Computed properties of MoTaS3Se (Pmm2)

This crystal was derived from MoReS3Se (Pmm2; itself made from MoS2 by substitution) by replacing Re by Ta.

PBE+D3(BJ): plane-wave DFT (GPAW), gave the structure
PBE+rVV10L: plane-wave DFT (VASP), relaxed for itself

Computing times, on virtual CPUs of a shared server
Method | k-points | One run
PBE+D3(BJ) (GPAW) | 10×3×6 | 2.6 min on 8 CPUs
PBE+rVV10L (VASP) | 10×3×6 | not given
r2SCAN (VASP) | 10×3×6 | not given
One run is the wall time to compute the 12-atom cell from scratch, at fixed geometry with those k-points, plus any analysis of its bands, orbitals and charges, which differs between methods.

The density of states is a broadened average over interpolated bands, and can be 20% or more from the value at the Fermi level itself. The formation energy's elemental references include the S8 molecule.

The crystal is orthorhombic (Pmm2). Its primitive cell in POSCAR format:
MoTaS3Se
1.0
0 3.263 0
0 0 12.152
5.6603 0 0
S Se Mo Ta
6 2 2 2
Direct
0 0.3719 0.8375
0 0.6281 0.8375
0.5 0.3735 0.3287
0 0.1297 0.1641
0.5 0.6265 0.3287
0 0.8703 0.1641
0.5 0.138 0.6705
0.5 0.862 0.6705
0 0 0.841
0 0.5 0.166
0.5 0.5 0.668
0.5 0 0.3234

Property | Method and value
Formation energy (eV/atom) | PBE+D3(BJ) gives −1.009, PBE+rVV10L gives −0.964
Volume per atom (Å³) | PBE+D3(BJ) gives 18.70, PBE+rVV10L gives 19.66
Density of states within 0.4 eV of E_F (states/eV per atom) | PBE+D3(BJ) gives 0.43, PBE+rVV10L gives 0.42

It has no band gap in PBE+D3(BJ), and the states at the Fermi level are mainly Mo d and Ta d.